Relaxed structures: FeS

A uniaxial stress strained FeS along [100]. Positive strain is tensile. The atoms and the rest of the lattice relaxed, so that the only stress is the imposed one.

FeS (P4/nmm), relaxed in r2SCAN+D3(BJ) (our DFT code):
{"group": "P4/nmm", "origin": 2, "cell": {"a": 3.553, "c": 4.98}, "sites": [["Fe", "2b", 0.25, 0.75, 0.5], ["S", "2c", 0.25, 0.25, 0.259]]}

FeS (P4/nmm), relaxed in HSE06+D3(BJ) (our DFT code):
{"group": "P4/nmm", "origin": 2, "cell": {"a": 3.512, "c": 4.793}, "sites": [["Fe", "2b", 0.25, 0.75, 0.5], ["S", "2c", 0.25, 0.25, 0.2549]]}

FeS (P4/nmm), -2% uniaxial strain along [100], relaxed in r2SCAN+D3(BJ) (our DFT code):
{"group": "Pmmn", "origin": 2, "cell": {"a": 3.482, "b": 3.599, "c": 4.999}, "sites": [["Fe", "2a", 0.25, 0.25, 0.4944], ["S", "2b", 0.25, 0.75, 0.2587]]}

FeS (P4/nmm), -2% uniaxial strain along [100], relaxed in rVV10 (our DFT code):
{"group": "Pmmn", "origin": 2, "cell": {"a": 3.542, "b": 3.656, "c": 5.042}, "sites": [["Fe", "2a", 0.25, 0.25, 0.4948], ["S", "2b", 0.25, 0.75, 0.2555]]}

FeS (P4/nmm), -2% uniaxial strain along [100], relaxed in HSE06+D3(BJ) (our DFT code):
{"group": "Pmmn", "origin": 2, "cell": {"a": 3.442, "b": 3.579, "c": 4.775}, "sites": [["Fe", "2a", 0.25, 0.25, 0.4928], ["S", "2b", 0.25, 0.75, 0.2542]]}

FeS (P4/nmm), -2% uniaxial strain along [100], relaxed in LDA (SIESTA):
{"group": "Pmmn", "origin": 2, "cell": {"a": 3.452, "b": 3.569, "c": 4.831}, "sites": [["Fe", "2a", 0.25, 0.25, 0.494], ["S", "2b", 0.25, 0.75, 0.2469]]}

FeS (P4/nmm), -1% uniaxial strain along [100], relaxed in r2SCAN+D3(BJ) (our DFT code):
{"group": "Pmmn", "origin": 2, "cell": {"a": 3.518, "b": 3.577, "c": 4.989}, "sites": [["Fe", "2a", 0.25, 0.25, 0.4971], ["S", "2b", 0.25, 0.75, 0.2588]]}

FeS (P4/nmm), -1% uniaxial strain along [100], relaxed in rVV10 (our DFT code):
{"group": "Pmmn", "origin": 2, "cell": {"a": 3.578, "b": 3.635, "c": 5.03}, "sites": [["Fe", "2a", 0.25, 0.25, 0.4973], ["S", "2b", 0.25, 0.75, 0.2557]]}

FeS (P4/nmm), -1% uniaxial strain along [100], relaxed in HSE06+D3(BJ) (our DFT code):
{"group": "Pmmn", "origin": 2, "cell": {"a": 3.477, "b": 3.539, "c": 4.793}, "sites": [["Fe", "2a", 0.25, 0.25, 0.497], ["S", "2b", 0.25, 0.75, 0.2545]]}

FeS (P4/nmm), -1% uniaxial strain along [100], relaxed in LDA (SIESTA):
{"group": "Pmmn", "origin": 2, "cell": {"a": 3.487, "b": 3.547, "c": 4.821}, "sites": [["Fe", "2a", 0.25, 0.25, 0.497], ["S", "2b", 0.25, 0.75, 0.247]]}

FeS (P4/nmm), +1% uniaxial strain along [100], relaxed in r2SCAN+D3(BJ) (our DFT code):
{"group": "Pmmn", "origin": 2, "cell": {"a": 3.528, "b": 3.589, "c": 4.973}, "sites": [["Fe", "2a", 0.25, 0.25, 0.497], ["S", "2b", 0.25, 0.75, 0.2591]]}

FeS (P4/nmm), +1% uniaxial strain along [100], relaxed in rVV10 (our DFT code):
{"group": "Pmmn", "origin": 2, "cell": {"a": 3.592, "b": 3.65, "c": 5.008}, "sites": [["Fe", "2a", 0.25, 0.25, 0.4973], ["S", "2b", 0.25, 0.75, 0.256]]}

FeS (P4/nmm), +1% uniaxial strain along [100], relaxed in HSE06+D3(BJ) (our DFT code):
{"group": "Pmmn", "origin": 2, "cell": {"a": 3.486, "b": 3.547, "c": 4.78}, "sites": [["Fe", "2a", 0.25, 0.25, 0.497], ["S", "2b", 0.25, 0.75, 0.2549]]}

FeS (P4/nmm), +1% uniaxial strain along [100], relaxed in LDA (SIESTA):
{"group": "Pmmn", "origin": 2, "cell": {"a": 3.499, "b": 3.558, "c": 4.798}, "sites": [["Fe", "2a", 0.25, 0.25, 0.497], ["S", "2b", 0.25, 0.75, 0.2472]]}

FeS (P4/nmm), +2% uniaxial strain along [100], relaxed in r2SCAN+D3(BJ) (our DFT code):
{"group": "Pmmn", "origin": 2, "cell": {"a": 3.504, "b": 3.624, "c": 4.965}, "sites": [["Fe", "2a", 0.25, 0.25, 0.4942], ["S", "2b", 0.25, 0.75, 0.2593]]}

FeS (P4/nmm), +2% uniaxial strain along [100], relaxed in rVV10 (our DFT code):
{"group": "Pmmn", "origin": 2, "cell": {"a": 3.571, "b": 3.686, "c": 4.997}, "sites": [["Fe", "2a", 0.25, 0.25, 0.4947], ["S", "2b", 0.25, 0.75, 0.2563]]}

FeS (P4/nmm), +2% uniaxial strain along [100], relaxed in LDA (VASP):
{"group": "Pmmn", "origin": 2, "cell": {"a": 3.476, "b": 3.593, "c": 4.86}, "sites": [["Fe", "2a", 0.25, 0.25, 0.4939], ["S", "2b", 0.25, 0.75, 0.2538]]}

FeS (P4/nmm), +2% uniaxial strain along [100], relaxed in HSE06+D3(BJ) (our DFT code):
{"group": "Pmmn", "origin": 2, "cell": {"a": 3.457, "b": 3.582, "c": 4.762}, "sites": [["Fe", "2a", 0.25, 0.25, 0.4935], ["S", "2b", 0.25, 0.75, 0.2547]]}

FeS (P4/nmm), +2% uniaxial strain along [100], other dimensions held, relaxed in r2SCAN+D3(BJ) (our DFT code):
{"group": "Pmmn", "origin": 2, "cell": {"a": 3.553, "b": 3.624, "c": 4.98}, "sites": [["Fe", "2a", 0.25, 0.25, 0.4966], ["S", "2b", 0.25, 0.75, 0.262]]}

FeS (P4/nmm), +2% uniaxial strain along [100], other dimensions held, relaxed in rVV10 (our DFT code):
{"group": "Pmmn", "origin": 2, "cell": {"a": 3.614, "b": 3.686, "c": 5.018}, "sites": [["Fe", "2a", 0.25, 0.25, 0.4967], ["S", "2b", 0.25, 0.75, 0.2589]]}

FeS (P4/nmm), +2% uniaxial strain along [100], other dimensions held, relaxed in HSE06+D3(BJ) (our DFT code):
{"group": "Pmmn", "origin": 2, "cell": {"a": 3.512, "b": 3.582, "c": 4.793}, "sites": [["Fe", "2a", 0.25, 0.25, 0.4966], ["S", "2b", 0.25, 0.75, 0.2588]]}

FeS (P4/nmm), +2% uniaxial strain along [100], other dimensions held, relaxed in LDA (SIESTA):
{"group": "Pmmn", "origin": 2, "cell": {"a": 3.522, "b": 3.593, "c": 4.811}, "sites": [["Fe", "2a", 0.25, 0.25, 0.4965], ["S", "2b", 0.25, 0.75, 0.2507]]}
